Relaxed structures: TiS

In TiS, a fraction x of the Ti atoms was replaced by V. Every composition used one cell of 12 atoms with 6 of these sites, and the atoms and the lattice relaxed.

TiS (P63/mmc), relaxed in vdW-DF2 (VASP):
{"group": "P6_3/mmc", "cell": {"a": 3.391, "c": 6.533}, "sites": [["S", "2d", "1/3", "2/3", 0.75], ["Ti", "2a", 0, 0, 0]]}

Ti2VS3 (P6322), relaxed in PBEsol (GPAW):
{"group": "P6_322", "cell": {"a": 5.52, "c": 6.283}, "sites": [["S", "6g", 0, 0.3362, 0], ["Ti", "2b", 0, 0, 0.25], ["Ti", "2c", "1/3", "2/3", 0.25], ["V", "2d", "1/3", "2/3", 0.75]]}

Ti2VS3 (P6322), relaxed in vdW-DF2 (VASP):
{"group": "P6_322", "cell": {"a": 5.843, "c": 6.398}, "sites": [["S", "6g", 0, 0.3356, 0], ["Ti", "2b", 0, 0, 0.25], ["Ti", "2c", "1/3", "2/3", 0.25], ["V", "2d", "1/3", "2/3", 0.75]]}

TiVS2 (P-31m), relaxed in PBEsol (GPAW):
{"group": "P-31m", "cell": {"a": 5.501, "c": 6.225}, "sites": [["S", "6k", 0, 0.3337, 0.2477], ["Ti", "1a", 0, 0, 0], ["Ti", "2d", "1/3", "2/3", 0.5], ["V", "1b", 0, 0, 0.5], ["V", "2c", "1/3", "2/3", 0]]}

TiVS2 (P-31m), relaxed in vdW-DF2 (VASP):
{"group": "P-31m", "cell": {"a": 5.829, "c": 6.332}, "sites": [["S", "6k", 0, 0.3337, 0.248], ["Ti", "1a", 0, 0, 0], ["Ti", "2d", "1/3", "2/3", 0.5], ["V", "1b", 0, 0, 0.5], ["V", "2c", "1/3", "2/3", 0]]}

TiV5S6 (P-31m), unstable to distortion according to a learned potential, relaxed in PBEsol (GPAW):
{"group": "P-31m", "cell": {"a": 5.451, "c": 6.122}, "sites": [["S", "6k", 0, 0.3362, 0.2478], ["Ti", "1b", 0, 0, 0.5], ["V", "1a", 0, 0, 0], ["V", "2c", "1/3", "2/3", 0], ["V", "2d", "1/3", "2/3", 0.5]]}

TiV5S6 (P-31m), unstable to distortion according to a learned potential, relaxed in vdW-DF2 (VASP):
{"group": "P-31m", "cell": {"a": 5.768, "c": 6.24}, "sites": [["S", "6k", 0, 0.3361, 0.2482], ["Ti", "1b", 0, 0, 0.5], ["V", "1a", 0, 0, 0], ["V", "2c", "1/3", "2/3", 0], ["V", "2d", "1/3", "2/3", 0.5]]}
